Crystal record: AuCu2GeTe4 (P1)

This crystal was built from AuCu2GeTe4 (I-42m) by rearranging the Cu and Au atoms into a pattern of space group P1.

We optimised the atoms and lattice with plane-wave r2SCAN in VASP. For comparison we relaxed it with PBEsol (Quantum ESPRESSO) and the machine-learned potential SevenNet-0.

Computing times, on virtual CPUs of a shared Intel Xeon server
Method | k-points | One run
r2SCAN (VASP) | 4×4×4 | not given
r2SCAN (GPAW) | 4×4×4 | 25 min on 8 CPUs
PBEsol (Quantum ESPRESSO) | 4×4×4 | not given
SevenNet-0 | n/a | under 1 s on 1 CPU
One run is the wall time to compute the 16-atom cell from scratch, at fixed geometry with those k-points, plus any analysis of its bands, orbitals and charges, which differs between methods.

The density of states is a broadened average over interpolated bands, and can be 20% or more from the value at the Fermi level itself. The k-mesh alone can make changes of about 3% in the density of states, so its trend here is hardly resolved.

The crystal is triclinic (P1). Its primitive cell in extended XYZ format, in Å:
16
Lattice="-3.0162 -3.0158 6.0068 3.0253 3.0266 6.0169 -6.0378 6.0387 0.0008" pbc="T T T"
Cu -3.004 -0.023 8.985
Cu -6.04 3.058 3.03
Cu -2.976 -0.005 3.009
Cu -3.028 -2.962 6.008
Au -3.065 6.043 3.001
Au -3.016 2.958 6.016
Ge -0.012 0.022 6.009
Ge -2.992 3.013 12.022
Te 1.489 1.636 4.537
Te -4.552 1.476 4.374
Te -1.476 1.485 1.57
Te -4.471 4.62 7.559
Te -1.529 -1.523 4.474
Te -1.431 4.473 4.447
Te -1.46 1.487 7.659
Te -4.641 4.507 1.462

Property | Method and value
Formation energy (eV/atom) | r2SCAN gives −0.114, PBEsol gives −0.016, SevenNet-0 gives −0.144
Volume per atom (Å³) | r2SCAN gives 27.42, PBEsol gives 27.02, SevenNet-0 gives 28.18
Bulk modulus (GPa) | SevenNet-0 gives 51
Density of states within 0.4 eV of E_F (states/eV per atom) | r2SCAN gives 0.41, PBEsol gives 0.41

It has no band gap in r2SCAN, and the states at the Fermi level are mainly Te p and Cu d.

At 0 K, SevenNet-0 finds no imaginary vibration at the zone centre. In r2SCAN another ordering, of space group Fmm2, lies 3 meV/atom lower.